Relaxed structures: LiSrAs

In LiSrAs, a fraction x of the As atoms was replaced by P. Every composition used one cell of 12 atoms with 4 of these sites, and the atoms and the lattice relaxed.

LiSrAs (Pnma), relaxed in PBEsol (VASP):
{"group": "Pnma", "cell": {"a": 7.552, "b": 4.486, "c": 7.999}, "sites": [["As", "4c", 0.2224, 0.75, 0.0959], ["Li", "4c", 0.1538, 0.25, 0.9285], ["Sr", "4c", 0.0074, 0.25, 0.2969]]}

LiSrAs (Pnma), relaxed in WC (GPAW):
{"group": "Pnma", "cell": {"a": 7.566, "b": 4.494, "c": 8.04}, "sites": [["As", "4c", 0.2233, 0.75, 0.0968], ["Li", "4c", 0.1531, 0.25, 0.9289], ["Sr", "4c", 0.0083, 0.25, 0.2977]]}

LiSrAs (Pnma), relaxed in r2SCAN (GPAW):
{"group": "Pnma", "cell": {"a": 7.642, "b": 4.519, "c": 8.095}, "sites": [["As", "4c", 0.2239, 0.75, 0.0952], ["Li", "4c", 0.1538, 0.25, 0.9296], ["Sr", "4c", 0.0077, 0.25, 0.2962]]}

Li2Sr2AsP (Pmc21), relaxed in WC (GPAW):
{"group": "Pmc2_1", "cell": {"a": 4.432, "b": 7.968, "c": 7.478}, "sites": [["As", "2a", 0, 0.154, 0.2769], ["Li", "2a", 0, 0.1835, 0.6535], ["Li", "2b", 0.5, 0.3236, 0.3508], ["P", "2b", 0.5, 0.3486, 0.7234], ["Sr", "2a", 0, 0.4538, 0.0069], ["Sr", "2b", 0.5, 0.0514, 0.9886]]}

Li2Sr2AsP (Pmc21), relaxed in r2SCAN (GPAW):
{"group": "Pmc2_1", "cell": {"a": 4.46, "b": 8.03, "c": 7.554}, "sites": [["As", "2a", 0, 0.1556, 0.2766], ["Li", "2a", 0, 0.1843, 0.6538], ["Li", "2b", 0.5, 0.3225, 0.35], ["P", "2b", 0.5, 0.3468, 0.7239], ["Sr", "2a", 0, 0.455, 0.0064], ["Sr", "2b", 0.5, 0.0497, 0.9894]]}

LiSrP (Pnma), relaxed in WC (GPAW):
{"group": "Pnma", "cell": {"a": 7.392, "b": 4.376, "c": 7.87}, "sites": [["Li", "4c", 0.1509, 0.25, 0.9303], ["P", "4c", 0.2227, 0.75, 0.0968], ["Sr", "4c", 0.0091, 0.25, 0.2987]]}

LiSrP (Pnma), relaxed in r2SCAN (GPAW):
{"group": "Pnma", "cell": {"a": 7.469, "b": 4.404, "c": 7.942}, "sites": [["Li", "4c", 0.1511, 0.25, 0.9315], ["P", "4c", 0.2231, 0.75, 0.0951], ["Sr", "4c", 0.0084, 0.25, 0.2974]]}
